Relaxed structures: MgH2SeO5

A uniaxial stress strained MgH2SeO5 along [010]. Positive strain is tensile. Indices refer to the conventional cell of the ordered crystal (C2/c). The atoms and the rest of the lattice relaxed, so that the only stress is the imposed one.

MgH2SeO5 (C2/c), -3% uniaxial strain along [010], relaxed in PBE (VASP):
{"group": "C2/c", "cell": {"a": 7.081, "b": 8.053, "c": 7.806, "beta": 115.85}, "sites": [["H", "8f", 0.0829, 0.0484, 0.2047], ["Mg", "4d", 0.25, 0.25, 0.5], ["O", "4e", 0, 0.1221, 0.25], ["O", "8f", 0.0183, 0.2984, 0.5822], ["O", "8f", 0.216, 0.4667, 0.3473], ["Se", "4e", 0, 0.4139, 0.75]]}

MgH2SeO5 (C2/c), -1.5% uniaxial strain along [010], relaxed in PBE (VASP):
{"group": "C2/c", "cell": {"a": 7.036, "b": 8.177, "c": 7.78, "beta": 115.89}, "sites": [["H", "8f", 0.0835, 0.0505, 0.2048], ["Mg", "4d", 0.25, 0.25, 0.5], ["O", "4e", 0, 0.1234, 0.25], ["O", "8f", 0.0181, 0.3023, 0.5819], ["O", "8f", 0.2174, 0.4654, 0.3474], ["Se", "4e", 0, 0.4167, 0.75]]}

MgH2SeO5 (C2/c), +1.5% uniaxial strain along [010], relaxed in PBE (VASP):
{"group": "C2/c", "cell": {"a": 6.956, "b": 8.426, "c": 7.726, "beta": 115.84}, "sites": [["H", "8f", 0.0842, 0.0545, 0.2047], ["Mg", "4d", 0.25, 0.25, 0.5], ["O", "4e", 0, 0.126, 0.25], ["O", "8f", 0.0179, 0.3094, 0.5814], ["O", "8f", 0.2199, 0.4634, 0.3477], ["Se", "4e", 0, 0.4218, 0.75]]}

MgH2SeO5 (C2/c), +3% uniaxial strain along [010], relaxed in PBE (VASP):
{"group": "C2/c", "cell": {"a": 6.919, "b": 8.551, "c": 7.695, "beta": 115.78}, "sites": [["H", "8f", 0.0845, 0.0566, 0.2045], ["Mg", "4d", 0.25, 0.25, 0.5], ["O", "4e", 0, 0.1274, 0.25], ["O", "8f", 0.0178, 0.3126, 0.581], ["O", "8f", 0.2211, 0.4627, 0.3478], ["Se", "4e", 0, 0.424, 0.75]]}

MgH2SeO5 (C2/c), +3% uniaxial strain along [010], other dimensions held, relaxed in PBE (VASP):
{"group": "C2/c", "cell": {"a": 6.996, "b": 8.551, "c": 7.754, "beta": 115.89}, "sites": [["H", "8f", 0.0837, 0.0563, 0.2051], ["Mg", "4d", 0.25, 0.25, 0.5], ["O", "4e", 0, 0.1269, 0.25], ["O", "8f", 0.0214, 0.312, 0.584], ["O", "8f", 0.2189, 0.4633, 0.3492], ["Se", "4e", 0, 0.4235, 0.75]]}
